Orthorhombic Ca2NiCu from first principles

This crystal was built from La2NiCu (Amm2) by replacing La by Ca.

Method
We optimised the atoms and lattice with plane-wave PBEsol, keeping the symmetry. For comparison we relaxed it with the hybrid HSE06.

Computing times, on virtual CPUs of a shared AMD EPYC server
Method | k-points | One run
PBEsol | 8×10×10 | 51 s on 1 CPU
r2SCAN | 8×10×10 | 85 s on 1 CPU
HSE06 | 7×8×8 | 82 s on 4 CPUs
One run is the wall time to compute the 4-atom cell from scratch, at fixed geometry with those k-points, plus any analysis of its bands, orbitals and charges, which differs between methods.

The properties listed below are for a state with no moment on Ni. The plasma energy is the unscreened one, from the bands' slopes on the Fermi surface, which was sampled on a fine grid of its own, and not on the k-mesh. It is not the plasmon's energy, which is shifted by transitions between bands. Among metals that have been measured, Drude fits to optical data mostly come within 10% of such values for simple and noble metals. They are up to about 40% lower for transition metals and their compounds, and lower still for strongly correlated ones. The mean over directions is a root mean square. The resistivity is only the part that phonons cause in a perfect, ordered crystal, by the Boltzmann equation with harmonic phonons and no thermal expansion. In tests, half of 74 compounds measured 1.1 to 2 times r2SCAN's value, or 1.2 to 2.1 times PBEsol's, in part from their defects. A quarter measured more, carbides often several times as much, and a few about a third less than was computed. The mean over directions is the inverse of the mean conductivity, and is near a polycrystal's value. HSE06 tends to make a metal's bands too wide and its moments too large, so a GGA is often nearer to measurement.

Structure
The crystal is orthorhombic, Amm2 (No. 38), with a = 4.038 Å, b = 4.088 Å, c = 10.538 Å. Its sites are Ni 2a (0, 0, 0.3074); Cu 2b (1/2, 0, 0.4235); Ca 2a (0, 0, 0.0066), 2b (1/2, 0, 0.7237).

Stability
At 0 K, PBEsol finds no imaginary vibration in a supercell of 192 atoms.

Properties
Property | Method and value
Formation energy (eV/atom) | PBEsol gives −0.091, HSE06 gives −0.076
Volume per atom (Å³) | PBEsol gives 21.75, HSE06 gives 23.06
Resistivity from phonons at 300 K (mean over directions), in μΩ cm | PBEsol gives 10.4
Drude plasma energy (mean over directions), in eV | PBEsol gives 3.86

It has no band gap in PBEsol. It has none in HSE06 either.